Computed properties of MoCo2 (P63/mmc)

MoCo2 was derived from TaCo2 (P63/mmc) by replacing Ta by Mo.

Structure relaxed by PBEsol in the program GPAW. Relaxed separately: the machine-learned potential PET-OMat-S and PBE (VASP).

Computing times, on virtual CPUs of a shared server
Method | k-points | One run
PBEsol (GPAW) | 8×8×4 | 2.4 min on 4 CPUs
PBE (VASP) | 8×8×4 | not given
r2SCAN (VASP) | 8×8×4 | not given
PET-OMat-S | n/a | under 1 s on 1 CPU
One run is the wall time to compute the 12-atom cell from scratch, at fixed geometry with those k-points, plus any analysis of its bands, orbitals and charges, which differs between methods.

The density of states is a broadened average over interpolated bands, and can be 20% or more from the value at the Fermi level itself. The properties listed below are for a state with no moment on Co.

Property | Method and value
Formation energy (eV/atom) | PBEsol gives −0.022, PET-OMat-S gives 0.021, PBE gives 0.018
Volume per atom (Å³) | PBEsol gives 11.62, PET-OMat-S gives 12.01, PBE gives 11.94
Bulk modulus (GPa) | PET-OMat-S gives 198
Density of states within 0.4 eV of E_F (states/eV per atom) | PBEsol gives 1.54, PBE gives 1.62
Shear modulus (GPa) | PET-OMat-S gives 109
Debye temperature from elasticity (K) | PET-OMat-S gives 480
Highest phonon at Γ (cm⁻¹) | PET-OMat-S gives 391

It has no band gap in PBEsol, and the states at the Fermi level are mainly Co d and Mo d. The force field EAM disagrees on the shear modulus, giving 59 GPa.

At 0 K, PBEsol in the program VASP finds no imaginary vibration at the zone centre.

The crystal is hexagonal (P63/mmc). Its primitive cell in extended XYZ format, in Å:
12
Lattice="4.6187 0 0 -2.3093 3.9999 0 0 0 7.5448" pbc="T T T"
Co 0 1.35 5.659
Co -1.14 3.325 5.659
Co 2.309 2.65 1.886
Co 1.169 0.675 1.886
Co 1.14 3.325 5.659
Co 0 0 3.772
Co 3.449 0.675 1.886
Co 0 0 0
Mo 2.309 1.333 4.288
Mo 0 2.667 3.257
Mo 2.309 1.333 7.029
Mo 0 2.667 0.515